Relaxed structures: Ga5N2P2As

In Ga5N2P2As, one N atom in 10 (site 2 of 2) was replaced by C or S. All runs used one cell of 50 atoms, in which the atoms and the lattice relaxed.

Ga5N2P2As (Imm2), relaxed in r2SCAN+D3(BJ)-ATM:
{"group": "Imm2", "cell": {"a": 3.638, "b": 3.64, "c": 24.866}, "sites": [["As", "2b", 0, 0.5, 0.5652], ["Ga", "2a", 0, 0, 0.0046], ["Ga", "2a", 0, 0, 0.2016], ["Ga", "2a", 0, 0, 0.3906], ["Ga", "2a", 0, 0, 0.6261], ["Ga", "2a", 0, 0, 0.777], ["N", "2b", 0, 0.5, 0.1657], ["N", "2b", 0, 0.5, 0.7376], ["P", "2b", 0, 0.5, 0.334], ["P", "2b", 0, 0.5, 0.9477]]}

C substituting for N (site 2 of 2) in Ga5N2P2As (Imm2), 1 in 10, relaxed in r2SCAN:
50
Lattice="-7.2687 3.6166 0 -3.6344 -7.2335 0 5.4515 1.8084 12.6801" pbc="T T T"
Ga -7.269 -3.615 0.108
Ga -3.629 -3.607 0.086
Ga -7.274 -0.01 0.086
Ga -3.634 -0.001 0.108
Ga 0 0 0.07
As -9.106 -3.626 1.61
As -5.434 -3.62 1.614
As -1.817 -3.617 1.628
As -5.469 0.004 1.614
As -1.797 0.01 1.61
Ga -1.819 -5.437 3.211
Ga -5.452 -1.808 3.209
Ga -1.815 -1.796 3.211
Ga -5.431 1.807 3.224
Ga -1.838 1.81 3.224
N -3.623 -5.423 4.183
N -7.271 -1.804 4.187
N -3.632 -1.813 4.187
N -0.012 -1.81 4.183
C -3.634 1.808 4.197
Ga -3.632 -3.613 5.131
Ga -0.002 -3.62 5.131
Ga -3.635 0.019 5.119
Ga 0 0 5.14
Ga -3.633 3.598 5.119
N -5.422 -3.592 6.066
N -1.817 -3.617 6.051
N -5.481 -0.025 6.066
N -1.792 -0.024 6.067
N 1.792 0.024 6.067
Ga -5.448 1.806 7.024
Ga -1.82 1.811 7.024
Ga -1.828 -5.427 7.051
Ga -5.452 -1.808 7.053
Ga -1.806 -1.807 7.051
P -0.005 -5.426 8.485
P -3.629 -1.807 8.485
P 0.011 -1.814 8.485
P -3.634 1.808 8.467
P -0.011 1.814 8.485
Ga -3.632 -3.616 9.904
Ga -0.002 -3.617 9.904
Ga -3.631 0.004 9.893
Ga 0 0 9.898
Ga -3.638 3.613 9.893
P 1.82 -3.609 11.333
P -1.82 -0.008 11.337
P 1.82 0.008 11.337
P -1.82 3.609 11.333
P -1.817 -3.617 11.351

C substituting for N (site 2 of 2) in Ga5N2P2As (Imm2), 1 in 10, relaxed in PBEsol:
50
Lattice="-7.2548 3.6107 0 -3.6274 -7.2216 0 5.4411 1.8054 12.6664" pbc="T T T"
Ga -7.256 -3.61 0.109
Ga -3.623 -3.6 0.084
Ga -7.26 -0.011 0.084
Ga -3.626 -0.001 0.109
Ga 0 0 0.066
As -9.091 -3.625 1.613
As -5.423 -3.618 1.616
As -1.814 -3.611 1.629
As -5.46 0.007 1.616
As -1.791 0.014 1.613
Ga -1.815 -5.429 3.212
Ga -5.441 -1.805 3.209
Ga -1.812 -1.792 3.212
Ga -5.423 1.804 3.232
Ga -1.832 1.807 3.232
N -3.616 -5.414 4.183
N -7.257 -1.801 4.186
N -3.625 -1.81 4.186
N -0.011 -1.808 4.183
C -3.627 1.805 4.197
Ga -3.625 -3.606 5.127
Ga -0.003 -3.615 5.127
Ga -3.628 0.017 5.113
Ga 0 0 5.135
Ga -3.627 3.594 5.113
N -1.814 -3.611 6.045
N -5.413 -3.585 6.057
N -5.469 -0.026 6.057
N -1.79 -0.025 6.058
N 1.79 0.025 6.058
Ga -1.826 -5.417 7.04
Ga -5.441 -1.805 7.042
Ga -1.802 -1.805 7.04
Ga -5.435 1.803 7.008
Ga -1.82 1.808 7.008
P -0.006 -5.417 8.474
P -3.622 -1.805 8.474
P 0.014 -1.811 8.472
P -3.627 1.805 8.455
P -0.014 1.811 8.472
Ga -3.625 -3.611 9.892
Ga -0.003 -3.611 9.892
Ga -3.623 0.004 9.88
Ga 0 0 9.884
Ga -3.631 3.607 9.88
P -1.814 -3.611 11.338
P 1.817 -3.602 11.318
P -1.816 -0.01 11.323
P 1.816 0.01 11.323
P -1.817 3.602 11.318

C substituting for N (site 2 of 2) in Ga5N2P2As (Imm2), 1 in 10, relaxed in r2SCAN+D3(BJ)-ATM:
50
Lattice="-7.2507 3.6044 0 -3.6255 -7.2094 0 5.4381 1.8025 12.6342" pbc="T T T"
Ga -7.251 -3.603 0.109
Ga -3.62 -3.595 0.087
Ga -7.256 -0.01 0.087
Ga -3.625 -0.002 0.109
Ga 0 0 0.071
As -9.084 -3.615 1.604
As -5.42 -3.608 1.608
As -1.813 -3.605 1.623
As -5.456 0.003 1.608
As -1.792 0.01 1.604
Ga -1.814 -5.419 3.202
Ga -5.438 -1.802 3.201
Ga -1.811 -1.79 3.202
Ga -5.418 1.801 3.215
Ga -1.833 1.804 3.215
N -3.614 -5.405 4.168
N -7.253 -1.798 4.173
N -3.623 -1.807 4.173
N -0.011 -1.804 4.168
C -3.625 1.802 4.183
Ga -3.624 -3.602 5.113
Ga -0.002 -3.608 5.113
Ga -3.626 0.018 5.101
Ga 0 0 5.121
Ga -3.624 3.586 5.101
N -5.409 -3.58 6.043
N -1.813 -3.605 6.028
N -5.467 -0.025 6.043
N -1.788 -0.025 6.044
N 1.788 0.025 6.044
Ga -1.824 -5.408 7.024
Ga -5.438 -1.802 7.027
Ga -1.802 -1.802 7.024
Ga -5.434 1.8 6.996
Ga -1.816 1.805 6.996
P -3.625 1.802 8.435
P -0.005 -5.408 8.453
P -3.62 -1.801 8.453
P 0.012 -1.808 8.452
P -0.012 1.808 8.452
Ga -3.623 -3.604 9.869
Ga -0.002 -3.605 9.869
Ga -3.622 0.004 9.857
Ga 0 0 9.862
Ga -3.629 3.601 9.857
P -1.813 -3.605 11.309
P 1.816 -3.597 11.291
P -1.816 -0.008 11.295
P 1.816 0.008 11.295
P -1.816 3.597 11.291

S substituting for N (site 2 of 2) in Ga5N2P2As (Imm2), 1 in 10, relaxed in r2SCAN:
50
Lattice="-7.3666 3.6739 0 -3.6834 -7.3479 0 5.525 1.837 12.6342" pbc="T T T"
Ga 0 0 0.038
Ga -7.366 -3.708 0.1
Ga -3.66 -3.641 0.072
Ga -7.39 -0.033 0.072
Ga -3.684 0.034 0.1
As -1.842 -3.674 1.623
As -9.235 -3.619 1.582
As -5.494 -3.622 1.583
As -5.556 -0.052 1.583
As -1.815 -0.055 1.582
Ga -5.116 -5.513 2.95
Ga -5.934 1.839 2.95
Ga -1.773 -5.497 3.186
Ga -1.911 -1.851 3.186
Ga -5.525 -1.837 3.196
S -3.683 1.837 4.021
N -3.578 -5.516 4.181
N -3.704 -1.897 4.186
N -7.346 -1.777 4.186
N -0.105 -1.832 4.181
Ga -3.678 -3.692 5.143
Ga -0.006 -3.656 5.143
Ga 0 0 5.134
Ga -7.365 -3.458 5.244
Ga -3.685 -0.216 5.244
N -5.526 -3.653 6.072
N -1.842 -3.674 6.057
N -5.524 -0.021 6.072
N -1.839 -0.024 6.064
N 1.839 0.024 6.064
Ga -5.507 1.84 7.036
Ga -1.86 1.834 7.036
Ga -1.866 -5.489 7.061
Ga -1.818 -1.859 7.061
Ga -5.525 -1.837 7.091
P -0.014 -5.509 8.471
P -3.67 -1.839 8.471
P 0.021 -1.832 8.462
P -3.683 1.837 8.466
P -0.021 1.832 8.462
Ga -3.688 -3.684 9.873
Ga 0.004 -3.664 9.873
Ga -3.685 -0.004 9.877
Ga 0 0 9.887
Ga -3.682 3.677 9.877
P -1.842 -3.674 11.287
P 1.836 -3.654 11.292
P -1.852 -0.031 11.301
P 1.852 0.031 11.301
P -1.836 3.654 11.292

S substituting for N (site 2 of 2) in Ga5N2P2As (Imm2), 1 in 10, relaxed in PBEsol:
50
Lattice="-7.3552 3.6689 0 -3.6776 -7.3377 0 5.5164 1.8344 12.608" pbc="T T T"
Ga 0 0 0.035
Ga -7.356 -3.707 0.1
Ga -3.653 -3.634 0.072
Ga -7.379 -0.035 0.072
Ga -3.677 0.038 0.1
As -1.839 -3.669 1.627
As -9.222 -3.605 1.584
As -5.486 -3.611 1.584
As -5.547 -0.058 1.584
As -1.811 -0.064 1.584
Ga -5.1 -5.506 2.944
Ga -5.933 1.837 2.944
Ga -1.766 -5.487 3.194
Ga -1.911 -1.851 3.194
Ga -5.516 -1.834 3.206
S -3.678 1.834 3.999
N -3.567 -5.509 4.181
N -3.701 -1.897 4.184
N -7.332 -1.772 4.184
N -0.111 -1.829 4.181
Ga -3.673 -3.689 5.138
Ga -0.005 -3.648 5.138
Ga 0 0 5.126
Ga -7.354 -3.459 5.233
Ga -3.679 -0.21 5.233
N -1.839 -3.669 6.044
N -1.836 -0.022 6.049
N 1.836 0.022 6.049
N -5.516 -3.652 6.057
N -5.517 -0.017 6.057
Ga -1.863 -5.483 7.04
Ga -1.815 -1.855 7.04
Ga -5.496 1.839 7.012
Ga -1.859 1.83 7.012
Ga -5.516 -1.834 7.067
P -0.013 -5.502 8.448
P -3.664 -1.835 8.448
P 0.023 -1.827 8.439
P -3.678 1.834 8.447
P -0.023 1.827 8.439
Ga -3.683 -3.68 9.846
Ga 0.006 -3.658 9.846
Ga -3.681 -0.004 9.854
Ga 0 0 9.865
Ga -3.675 3.673 9.854
P -1.839 -3.669 11.258
P 1.831 -3.646 11.268
P -1.85 -0.034 11.277
P 1.85 0.034 11.277
P -1.831 3.646 11.268

S substituting for N (site 2 of 2) in Ga5N2P2As (Imm2), 1 in 10, relaxed in r2SCAN+D3(BJ)-ATM:
50
Lattice="-7.3476 3.6627 0 -3.6734 -7.3247 0 5.5105 1.831 12.5848" pbc="T T T"
Ga 0 0 0.038
Ga -7.347 -3.697 0.101
Ga -3.65 -3.629 0.073
Ga -7.371 -0.033 0.073
Ga -3.674 0.035 0.101
As -1.837 -3.662 1.619
As -9.211 -3.606 1.577
As -5.479 -3.61 1.578
As -5.542 -0.052 1.578
As -1.81 -0.056 1.577
Ga -5.102 -5.496 2.941
Ga -5.919 1.834 2.941
Ga -1.766 -5.48 3.177
Ga -5.51 -1.831 3.188
Ga -1.907 -1.845 3.177
S -3.674 1.831 4.002
N -3.567 -5.5 4.168
N -3.695 -1.892 4.171
N -7.326 -1.77 4.171
N -0.107 -1.825 4.168
Ga -3.668 -3.681 5.125
Ga -0.005 -3.643 5.125
Ga 0 0 5.115
Ga -7.346 -3.449 5.223
Ga -3.675 -0.213 5.223
N -1.837 -3.662 6.033
N -5.51 -3.644 6.046
N -5.511 -0.018 6.046
N -1.834 -0.023 6.038
N 1.834 0.023 6.038
Ga -1.861 -5.472 7.032
Ga -1.813 -1.853 7.032
Ga -5.493 1.835 7.005
Ga -1.855 1.827 7.005
Ga -5.51 -1.831 7.059
P -0.013 -5.491 8.435
P -3.66 -1.833 8.435
P 0.022 -1.826 8.427
P -3.674 1.831 8.431
P -0.022 1.826 8.427
Ga -3.678 -3.672 9.833
Ga 0.004 -3.652 9.833
Ga -3.676 -0.003 9.838
Ga 0 0 9.849
Ga -3.672 3.666 9.838
P -1.837 -3.662 11.242
P 1.831 -3.642 11.247
P -1.831 3.642 11.247
P -1.847 -0.032 11.256
P 1.847 0.032 11.256
